Crystal record: Sc4Ru3Pd (I4/mmm)

Sc4Ru3Pd was built from Sc4Ru3Pd (P4/mmm) by rearranging the Ru and Pd atoms into a pattern of space group I4/mmm.

r2SCAN: meta-GGA DFT (VASP), gave the structure
HSE06: hybrid DFT (VASP), at the r2SCAN geometry
PBEsol: plane-wave DFT (Quantum ESPRESSO), relaxed for itself

Computing times, on virtual CPUs of a shared Intel Xeon server
Method | k-points | One run
r2SCAN (VASP) | 5×5×5 | not given
PBEsol (Quantum ESPRESSO) | 5×5×5 | 3.9 min on 8 CPUs
revTPSS (VASP) | 5×5×5 | not given
HSE06 (VASP) | 6×6×6 | not given
One run is the wall time to compute the 16-atom cell from scratch, at fixed geometry with those k-points, plus any analysis of its bands, orbitals and charges, which differs between methods. HSE06 (VASP) takes its exact exchange from every second k-point along each axis.

HSE06 tends to make a metal's bands too wide and its moments too large, so a GGA is often nearer to measurement. The density of states is a broadened average over interpolated bands, and can be 20% or more from the value at the Fermi level itself. The k-mesh alone can make changes of about 3% in the density of states, so its trend here is hardly resolved.

The crystal is tetragonal (I4/mmm). Its primitive cell in extended XYZ format, in Å:
16
Lattice="-4.5499 4.5499 0 -4.5499 -4.5499 0 4.5499 0 6.4363" pbc="T T T"
Sc -4.478 -2.275 1.569
Sc -4.622 2.275 1.569
Sc 0 2.275 4.787
Sc 0 -2.275 4.787
Sc -6.825 0.072 1.569
Sc -2.275 -0.072 1.569
Sc 2.275 0 4.787
Sc -2.275 0 4.787
Ru -4.55 0 6.394
Ru 0 0 6.394
Ru 0 0 3.179
Ru -4.55 0 3.179
Ru -2.275 2.275 6.38
Ru -2.275 -2.275 3.193
Pd -2.275 -2.275 6.418
Pd -2.275 2.275 3.156

Property | Method and value
Formation energy (eV/atom) | r2SCAN gives −0.725, PBEsol gives −0.656
Volume per atom (Å³) | r2SCAN gives 16.65, PBEsol gives 16.12
Density of states within 0.4 eV of E_F (states/eV per atom) | r2SCAN gives 0.53, HSE06 gives 0.36, PBEsol gives 0.58

It has no band gap in r2SCAN, and the states at the Fermi level are mainly Ru d and Sc d. It has none in HSE06 either.

At 0 K, the machine-learned potential PET-MAD-S 1.6 finds no imaginary vibration in a supercell of 64 atoms. In r2SCAN another ordering, of space group Cmmm, lies 12 meV/atom lower.